Relaxed structures: LaB12

The amount of N in LaB12 was varied, by putting it in place of one B atom in cells of 52 and 13 atoms. In each cell the atoms and the lattice relaxed.

LaB12 (Fm-3m), relaxed in r2SCAN (VASP):
{"group": "Fm-3m", "cell": {"a": 7.627}, "sites": [["B", "48i", 0, 0.168, 0.332], ["La", "4a", 0, 0, 0]]}

LaB12 (Fm-3m), relaxed in rSCAN (GPAW):
{"group": "Fm-3m", "cell": {"a": 7.612}, "sites": [["B", "48i", 0, 0.1679, 0.3321], ["La", "4a", 0, 0, 0]]}

N substituting for B in LaB12 (Fm-3m), 2.08% N, relaxed in r2SCAN (VASP):
{"group": "Amm2", "cell": {"a": 7.559, "b": 10.842, "c": 10.731}, "sites": [["B", "2b", 0.5, 0, 0.165], ["B", "2b", 0.5, 0, 0.3282], ["B", "2b", 0.5, 0, 0.8262], ["B", "4d", 0, 0.0814, 0.2516], ["B", "4d", 0, 0.0824, 0.748], ["B", "4d", 0, 0.246, 0.5823], ["B", "4d", 0, 0.248, 0.4191], ["B", "4e", 0.5, 0.165, 0.9982], ["B", "4e", 0.5, 0.1751, 0.5009], ["B", "8f", 0.1672, 0.167, 0.8345], ["B", "8f", 0.1672, 0.1657, 0.1655], ["B", "8f", 0.1693, 0.1649, 0.3351], ["B", "8f", 0.173, 0.1662, 0.6678], ["B", "8f", 0.3307, 0.0832, 0.0818], ["B", "8f", 0.3312, 0.0839, 0.9126], ["B", "8f", 0.3383, 0.084, 0.4158], ["B", "8f", 0.3457, 0.0925, 0.5877], ["La", "2a", 0, 0, 0.5019], ["La", "2a", 0, 0, 0.9998], ["La", "4e", 0.5, 0.2464, 0.2516], ["N", "2b", 0.5, 0, 0.6721]]}

N substituting for B in LaB12 (Fm-3m), 2.08% N, relaxed in PBE (VASP):
{"group": "Amm2", "cell": {"a": 7.557, "b": 10.838, "c": 10.726}, "sites": [["B", "2b", 0.5, 0, 0.1652], ["B", "2b", 0.5, 0, 0.3284], ["B", "2b", 0.5, 0, 0.8258], ["B", "4d", 0, 0.0814, 0.2514], ["B", "4d", 0, 0.0823, 0.7482], ["B", "4d", 0, 0.2461, 0.5824], ["B", "4d", 0, 0.2482, 0.4192], ["B", "4e", 0.5, 0.1652, 0.9983], ["B", "4e", 0.5, 0.1748, 0.5004], ["B", "8f", 0.1672, 0.167, 0.8346], ["B", "8f", 0.1674, 0.1657, 0.1656], ["B", "8f", 0.1692, 0.1649, 0.3352], ["B", "8f", 0.1729, 0.1661, 0.6678], ["B", "8f", 0.3308, 0.0833, 0.0818], ["B", "8f", 0.3315, 0.0839, 0.9125], ["B", "8f", 0.3378, 0.084, 0.4159], ["B", "8f", 0.3454, 0.092, 0.5877], ["La", "2a", 0, 0, 0.502], ["La", "2a", 0, 0, 0.9997], ["La", "4e", 0.5, 0.2462, 0.2515], ["N", "2b", 0.5, 0, 0.6719]]}

N substituting for B in LaB12 (Fm-3m), 8.33% N, relaxed in r2SCAN (VASP):
{"group": "Imm2", "cell": {"a": 5.544, "b": 7.353, "c": 5.283}, "sites": [["B", "2b", 0, 0.5, 0.3533], ["B", "4c", 0.1549, 0, 0.5073], ["B", "8e", 0.1669, 0.3292, 0.1697], ["B", "8e", 0.1889, 0.3475, 0.8263], ["La", "2a", 0, 0, 0.9885], ["N", "2b", 0, 0.5, 0.6597]]}

N substituting for B in LaB12 (Fm-3m), 8.33% N, relaxed in PBE (VASP):
{"group": "Imm2", "cell": {"a": 5.53, "b": 7.363, "c": 5.283}, "sites": [["B", "2b", 0, 0.5, 0.3535], ["B", "4c", 0.1553, 0, 0.507], ["B", "8e", 0.1672, 0.3295, 0.1699], ["B", "8e", 0.1869, 0.3466, 0.8261], ["La", "2a", 0, 0, 0.9892], ["N", "2b", 0, 0.5, 0.6592]]}

N substituting for B in LaB12 (Fm-3m), 8.33% N, relaxed in rSCAN (GPAW):
{"group": "Imm2", "cell": {"a": 5.528, "b": 7.34, "c": 5.273}, "sites": [["B", "2b", 0, 0.5, 0.3535], ["B", "4c", 0.1551, 0, 0.5068], ["B", "8e", 0.1669, 0.3294, 0.1699], ["B", "8e", 0.1884, 0.3473, 0.8263], ["La", "2a", 0, 0, 0.9887], ["N", "2b", 0, 0.5, 0.6597]]}
